Computed properties of HfVS3Se (P3m1)

This crystal was modelled from HfTiS3Se (P3m1; itself made from HfS2 by substitution) by replacing Ti by V.

PBE+D3(BJ): plane-wave DFT (VASP), gave the structure
LDA: plane-wave DFT (GPAW), at the PBE+D3(BJ) geometry

Computing times, on virtual CPUs of a shared server
Method | k-points | One run
PBE+D3(BJ) (VASP) | 11×11×3 | 4.1 min on 4 CPUs
One run is the wall time to compute the 6-atom cell from scratch, at fixed geometry with those k-points, plus any analysis of its bands, orbitals and charges, which differs between methods.

The density of states is a broadened average over interpolated bands, and can be 20% or more from the value at the Fermi level itself. The orbitals' densities at the program's own Fermi level add up to more than the PBE+D3(BJ) density of states. Two such values in three are over 10% too low, and some by half. The formation energy's elemental references include the S8 molecule. Bulk HfVS3Se was computed with parallel spins. At its relaxed geometry under PBE+D3(BJ), one antiparallel start ends about 110 meV per magnetic atom higher, and no other order was tried.

Method | Formation energy (eV/atom) | Spin moment per atom (μB) | Volume per atom (Å³) | Density of states at E_F (states/eV per atom)
PBE+D3(BJ) | −1.212 | 0.17 | 19.76 | 0.25
LDA | n/a | 0.15 | n/a | 0.33

It has no band gap in PBE+D3(BJ), and the states at the Fermi level are mainly V d.

The crystal is trigonal (P3m1). Its primitive cell in JSON:
{"lattice_angstrom": [[3.4589, 0.0, 0.0], [-1.7294, 2.9955, 0.0], [0.0, 0.0, 11.441]], "species": ["S", "S", "S", "V", "Se", "Hf"], "fractional": [[0.6667, 0.3333, 0.3756], [0.3333, 0.6667, 0.1371], [0.6667, 0.3333, 0.8717], [0.0, 0.0, 0.4872], [0.3333, 0.6667, 0.624], [0.0, 0.0, 0.0045]]}